Relaxed structures: SbRhS4

The amount of Bi in a sheet of SbRhS4 was varied, by putting it in place of one S atom (next to 3 Rh) in cells of 36, 24 and 12 atoms. In each cell the atoms and the in-plane lattice relaxed.

Bi substituting for S (next to 3 Rh) in a sheet of SbRhS4, 4.17% Bi, relaxed in PBEsol:
36
Lattice="10.651 0 0 0 12.2262 0 0 0 16.2328" pbc="T T F"
Bi 0 4.803 6.101
S 0 11.219 6.541
S 3.625 11.329 6.533
S 7.026 11.329 6.533
S 1.693 8.034 6.724
S 8.958 8.034 6.724
S 5.325 8.097 6.699
S 5.325 2.464 6.825
S 1.663 2.714 6.816
S 8.988 2.714 6.816
S 3.502 5.293 6.988
S 7.149 5.293 6.988
Sb 3.528 9.306 8.015
Sb 7.123 9.306 8.015
Sb 1.744 0.347 8.1
Sb 5.325 0.31 8.07
Sb 8.907 0.347 8.1
Sb 0 9.306 8.107
Rh 3.546 3.323 8.172
Rh 7.105 3.323 8.172
Rh 1.698 6.231 8.244
Rh 8.953 6.231 8.244
Rh 5.325 6.314 8.172
Rh 0 3.504 8.427
S 3.503 7.14 9.35
S 7.148 7.14 9.35
S 5.325 4.261 9.378
S 3.594 1.387 9.541
S 7.057 1.387 9.541
S 1.861 4.31 9.539
S 8.79 4.31 9.539
S 0 7.199 9.502
S 5.325 10.363 9.536
S 0 1.47 9.622
S 1.788 10.411 9.584
S 8.863 10.411 9.584

Bi substituting for S (next to 3 Rh) in a sheet of SbRhS4, 6.25% Bi, relaxed in PBEsol:
24
Lattice="3.5671 12.1923 0 -7.1342 0 0 0 0 16.2328" pbc="T T F"
Bi 0 5.646 6.179
S -3.567 11.688 6.41
S 0 11.673 6.405
S -1.722 7.685 6.513
S 1.722 7.685 6.513
S -5.353 2.632 7.025
S -1.781 2.632 7.025
S -3.567 5.169 7.185
Sb 0 9.156 7.885
Sb -5.363 0.32 7.99
Sb -1.772 0.32 7.99
Sb -3.567 9.201 7.955
Rh -3.567 3.243 8.423
Rh 0 3.469 8.386
Rh -1.729 6.122 8.367
Rh 1.729 6.122 8.367
S -3.567 7.107 9.414
S -1.831 10.338 9.413
S 1.831 10.338 9.413
S 0 1.444 9.51
S 0 7.222 9.524
S -3.567 1.219 9.566
S -5.332 4.245 9.669
S -1.802 4.245 9.669

Bi substituting for S (next to 3 Rh) in a sheet of SbRhS4, 12.5% Bi, relaxed in PBEsol:
12
Lattice="3.5798 0 0 0 12.7261 0 0 0 16.2328" pbc="T T F"
Bi 0 5.41 6.364
S 1.79 2.326 6.843
S 0 11.818 6.785
S 1.79 8.606 6.852
Rh 0 3.284 8.021
Rh 1.79 6.729 8.165
Sb 1.79 0.284 8.296
Sb 0 9.773 8.268
S 1.79 4.503 8.966
S 0 7.434 9.386
S 0 1.454 9.648
S 1.79 10.88 9.801
